Computed properties of Cs2CuMnI5Cl (Fmm2)

Cs2CuMnI5Cl was modelled from Cs2CuMnCl6 (I4/mmm) by replacing 83.3% of the Cl by I in an ordered pattern.

Our DFT code relaxed the cell in r2SCAN, with our DFT code's soft PAW datasets, plane waves to 500 eV, Gaussian smearing of 0.02 eV. That geometry also served for the hybrid HSE06 (our DFT code).

Computing times, on virtual CPUs of a shared AMD EPYC server
Method | k-points | One run
r2SCAN (our DFT code) | 5×5×5 | 3.9 min on 2 CPUs
r2SCAN (VASP) | 5×5×5 | not given
TM (VASP) | 5×5×5 | not given
r2SCAN+rVV10 (our DFT code) | 5×5×5 | 2.5 min on 2 CPUs
HSE06 (our DFT code) | 3×3×3 | 2.2 min on 4 CPUs
M06-SX (VASP) | 3×3×3 | not given
HSE06 (VASP) | 3×3×3 | not given
PBEsol+DMFT (w2dynamics) | 6×6×6 | not given
One run is the wall time to compute the 10-atom cell from scratch, at fixed geometry with those k-points, plus any analysis of its bands, orbitals and charges, which differs between methods. DMFT's k-points and times are for primitive cells, which can have fewer atoms, and one run covers its bands and all the iterations of its loop.

A machine-learned potential finds that this structure, once disturbed, distorts and gains at least 11 meV per atom. Spin-orbit coupling is left out of the properties listed below, though the crystal holds I. The formation energy's elemental references include the I2 molecule and antiferromagnetic fcc Mn. Bulk Cs2CuMnI5Cl was computed with parallel spins. At its relaxed geometry under PBEsol, the lower of two antiparallel starts ends about 15 meV per magnetic atom higher, and no other order was tried.

The crystal is orthorhombic (Fmm2). Its primitive cell in POSCAR format:
Cs2CuMnI5Cl
1.0
-4.0884 4.0884 5.6339
4.0884 -4.0884 5.6339
4.2007 4.2007 -5.6339
I Cl Mn Cu Cs
5 1 1 1 2
Direct
0.2052 0.2276 0
0.7724 0.7948 0
0.2719 0.2708 0.5428
0.7292 0.7281 0.4572
0.27 0.73 0
0.7098 0.2902 0
0.5129 0.4871 0
0.0369 0.9631 0
0.7459 0.2541 0.5
0.2459 0.7541 0.5

At 0 K, PBEsol in our DFT code finds it unstable, with imaginary vibration at the zone centre (down to 41i cm⁻¹). r2SCAN+rVV10 in our DFT code relaxes the crystal into a higher symmetry, or very nearly so.

Property | Method and value
Band gap (eV) | r2SCAN gives 0.35, HSE06 gives 0.52
Formation energy (eV/atom) | r2SCAN gives −1.235
Spin moment per atom (μB) | r2SCAN gives 0.40, HSE06 gives 0.40
Volume per atom (Å³) | r2SCAN gives 38.70

In r2SCAN the valence edge is mainly I p and Cu d. PBEsol in our DFT code disagrees on the volume per atom, giving 35.72 Å³. The machine-learned potential SevenNet-0 has no result, as it relaxes the crystal to another structure. Dynamical mean-field theory (PBEsol+DMFT in w2dynamics; U = 6.8 eV and J = 0.76 eV on Mn d; a static U of 4 eV on Cl p and 3 eV on I p) describes the paramagnet at 600 K. Such results depend on U and J, and some true Mott insulators stay metals. The paramagnet is a metal whose carriers scatter off the localised d electrons of Mn, so no mass enhancement is given. It has unscreened d moments of up to 4.6 μB.